Relaxed structures: Ta3NbN4O4

One point defect at a time was put into Ta3NbN4O4: N vacancy (next to 2 Ta); O vacancy (site 4 of 4); Ta interstitial. The perfect cell has 36 atoms. Its lattice was held, and the atoms relaxed.

A neutral N vacancy (next to 2 Ta) in Ta3NbN4O4 (Cm), 36-atom cell, relaxed in r2SCAN:
35
Lattice="2.0404 -3.8578 -6.4161 -4.4848 1.9289 -6.4122 6.5252 5.7867 -0.0039" pbc="T T T"
N 0.557 0.009 -11.939
Ta 1.191 1.944 -11.593
Nb -1.52 0.005 -11.432
O 1.219 1.938 -9.679
O 4.881 1.95 -9.554
O -1.64 -0.029 -9.533
Ta 1.096 -1.931 -7.756
O 0.782 0.002 -7.764
Ta 1.13 1.924 -7.758
O 0.609 3.859 -7.762
Ta -1.631 0.003 -7.618
Ta 4.882 1.925 -7.636
N -1.054 1.928 -7.394
N 5.579 3.851 -7.382
N 3.015 1.982 -7.307
N 3.027 5.718 -7.302
N 1.122 -1.939 -5.608
N 1.026 1.951 -5.572
N -1.374 -0.011 -5.451
N 5.127 1.934 -5.477
N 1.042 5.781 -5.542
Ta -0.86 1.924 -5.155
Ta 5.753 3.85 -5.187
O 3.368 0.036 -5.063
O -3.113 1.907 -5.081
Nb 2.89 1.946 -5.049
O 3.408 3.845 -5.018
Nb 2.924 5.773 -5.039
O 5.788 3.813 -3.262
O -0.662 1.965 -3.246
O 2.545 1.931 -3.111
Ta 5.635 3.86 -1.356
O 5.291 5.785 -1.383
Ta 2.908 1.929 -1.263
N 3.446 3.867 -0.986

A neutral N vacancy (next to 2 Ta) in Ta3NbN4O4 (Cm), 36-atom cell, relaxed in PBEsol:
35
Lattice="2.0312 -3.8596 -6.3828 -4.4834 1.9298 -6.3849 6.5146 5.7894 0.0021" pbc="T T T"
N 0.541 0.01 -11.885
Ta 1.168 1.943 -11.545
Nb -1.522 0.004 -11.373
O 1.193 1.94 -9.629
O -1.64 -0.029 -9.486
O 4.881 1.956 -9.506
Ta 1.076 -1.932 -7.714
O 0.785 0.001 -7.712
Ta 1.117 1.919 -7.709
O 0.595 3.86 -7.708
Ta -1.625 -0.001 -7.563
Ta 4.878 1.93 -7.584
N -1.057 1.925 -7.365
N 3.007 1.986 -7.268
N 5.565 3.853 -7.348
N 3.019 5.715 -7.263
N 1.117 -1.938 -5.567
N 1.018 1.952 -5.538
N 1.034 5.784 -5.506
N -1.382 -0.011 -5.416
N 5.107 1.935 -5.439
Ta 5.734 3.852 -5.167
O 3.351 0.032 -5.054
O -3.124 1.913 -5.081
Ta -0.874 1.929 -5.143
Nb 2.889 1.947 -5.034
O 3.385 3.846 -5
Nb 2.922 5.775 -5.021
O -0.67 1.969 -3.233
O 5.758 3.812 -3.237
O 2.531 1.927 -3.1
O 5.295 5.789 -1.357
Ta 2.939 1.93 -1.262
Ta 5.62 3.866 -1.335
N 3.443 3.873 -0.985

A neutral O vacancy (site 4 of 4) in Ta3NbN4O4 (Cm), 36-atom cell, relaxed in r2SCAN:
35
Lattice="2.0404 -3.8578 -6.4161 -4.4848 1.9289 -6.4122 6.5252 5.7867 -0.0039" pbc="T T T"
N 0.642 0.008 -11.856
Ta 1.203 1.92 -11.574
O -1.091 -1.936 -11.489
Nb -1.564 0.001 -11.507
O -1.632 0.01 -9.578
O 4.894 1.915 -9.587
O 1.217 2.091 -9.648
O 0.709 0.01 -7.775
Ta 1.116 1.923 -7.75
Ta 1.141 -1.929 -7.736
Ta -1.622 -0.005 -7.668
Ta 4.897 1.937 -7.662
N -1.028 1.944 -7.365
N 5.487 3.857 -7.36
N 3.024 -1.925 -7.274
N 3.018 2.002 -7.323
N 3.026 5.716 -7.307
N 1.053 2.002 -5.562
N 1.038 -1.931 -5.525
N -1.379 0.002 -5.464
N 5.125 1.917 -5.51
N 1.054 5.717 -5.544
Ta 5.669 3.849 -5.155
O 3.382 0.011 -5.082
Ta -0.839 1.944 -5.149
Nb 2.927 1.934 -5.091
O 3.433 3.853 -5.051
Nb 2.934 5.781 -5.076
O -0.787 1.925 -3.243
O 2.824 1.931 -3.17
O 5.708 3.691 -3.226
O 5.201 5.777 -1.36
Ta 2.887 1.931 -1.269
Ta 5.611 3.867 -1.332
N 3.467 3.843 -0.953

A neutral O vacancy (site 4 of 4) in Ta3NbN4O4 (Cm), 36-atom cell, relaxed in PBEsol:
35
Lattice="2.0312 -3.8596 -6.3828 -4.4834 1.9298 -6.3849 6.5146 5.7894 0.0021" pbc="T T T"
N 0.63 0.009 -11.798
Nb -1.563 0.001 -11.47
Ta 1.178 1.92 -11.517
O -1.104 -1.937 -11.449
O 1.194 2.108 -9.594
O -1.62 0.011 -9.539
O 4.896 1.915 -9.542
Ta 1.118 -1.929 -7.677
O 0.706 0.012 -7.726
Ta 1.101 1.914 -7.696
Ta -1.613 -0.003 -7.631
Ta 4.893 1.936 -7.62
N -1.038 1.947 -7.328
N 3.008 2.007 -7.291
N 5.469 3.858 -7.314
N 3.018 5.713 -7.274
N 3.013 -1.926 -7.241
N 1.027 -1.93 -5.487
N 5.111 1.916 -5.476
N 1.044 2.017 -5.532
N 1.046 5.706 -5.514
N -1.381 0.002 -5.436
O 3.371 0.011 -5.068
Ta -0.854 1.946 -5.127
Nb 2.928 1.935 -5.08
Ta 5.641 3.849 -5.123
Nb 2.935 5.784 -5.067
O 3.422 3.855 -5.034
O -0.809 1.927 -3.221
O 2.835 1.932 -3.157
O 5.682 3.67 -3.195
Ta 2.883 1.933 -1.255
Ta 5.596 3.881 -1.301
O 5.199 5.779 -1.339
N 3.456 3.844 -0.945

A neutral Ta interstitial in Ta3NbN4O4 (Cm), 36-atom cell, spin-polarized, relaxed in r2SCAN:
37
Lattice="2.0404 -3.8578 -6.4161 -4.4848 1.9289 -6.4122 6.5252 5.7867 -0.0039" pbc="T T T"
N 0.539 -0.13 -11.883
Nb -1.519 0.032 -11.469
Ta 1.178 1.764 -11.523
O -1.491 -1.983 -11.416
O -1.708 0.001 -9.579
O 1.277 1.806 -9.65
O 4.913 1.818 -9.545
O 0.662 3.748 -7.857
O 0.638 0.008 -7.801
Ta 1.121 -1.877 -7.749
Ta -1.646 -0.032 -7.664
Ta 1.138 1.882 -7.713
Ta 1.118 5.646 -7.692
Ta 4.922 1.875 -7.643
N -1.09 1.886 -7.37
N 3.05 1.881 -7.354
N 5.478 3.805 -7.363
N 3.01 -1.97 -7.326
N 3.024 5.724 -7.283
Ta 7.604 1.859 -5.698
N 1.042 -1.698 -5.571
N -1.467 0.028 -5.45
N 1.057 1.889 -5.531
N 1.052 5.412 -5.521
N 5.541 1.867 -5.374
Ta -0.789 1.888 -5.166
Nb 2.945 1.879 -5.161
O 3.512 0.023 -5.081
O 3.529 3.728 -5.087
Ta 5.671 3.896 -5.092
Nb 2.976 5.65 -5.033
O -0.885 1.922 -3.272
O 2.775 1.892 -3.193
O 5.76 3.844 -3.232
Ta 2.835 1.864 -1.333
O 5.318 5.744 -1.33
N 3.457 3.797 -0.927

A neutral Ta interstitial in Ta3NbN4O4 (Cm), 36-atom cell, spin-polarized, relaxed in PBEsol:
37
Lattice="2.0312 -3.8596 -6.3828 -4.4834 1.9298 -6.3849 6.5146 5.7894 0.0021" pbc="T T T"
N 0.532 -0.133 -11.834
Ta 1.145 1.768 -11.474
O -1.508 -1.983 -11.384
Nb -1.528 0.025 -11.436
O 1.247 1.811 -9.598
O -1.691 -0.009 -9.539
O 4.908 1.831 -9.501
O 0.662 3.747 -7.788
Ta 1.104 -1.88 -7.696
O 0.633 0.008 -7.741
Ta 1.135 1.879 -7.663
Ta -1.637 -0.03 -7.628
Ta 4.932 1.875 -7.599
Ta 1.104 5.643 -7.647
N 3.003 -1.978 -7.297
N -1.086 1.886 -7.332
N 3.051 1.877 -7.317
N 5.46 3.811 -7.319
N 3.013 5.736 -7.248
Ta 7.565 1.867 -5.657
N 1.029 -1.707 -5.524
N 1.07 1.886 -5.479
N 1.038 5.439 -5.474
N -1.464 0.033 -5.422
N 5.495 1.869 -5.345
O 3.486 0.014 -5.062
Ta -0.79 1.889 -5.146
Nb 2.952 1.879 -5.146
O 3.5 3.74 -5.07
Ta 5.635 3.899 -5.074
Nb 2.964 5.661 -5.024
O -0.899 1.93 -3.255
O 2.81 1.888 -3.188
O 5.722 3.834 -3.208
Ta 2.844 1.862 -1.317
O 5.31 5.742 -1.315
N 3.449 3.794 -0.924
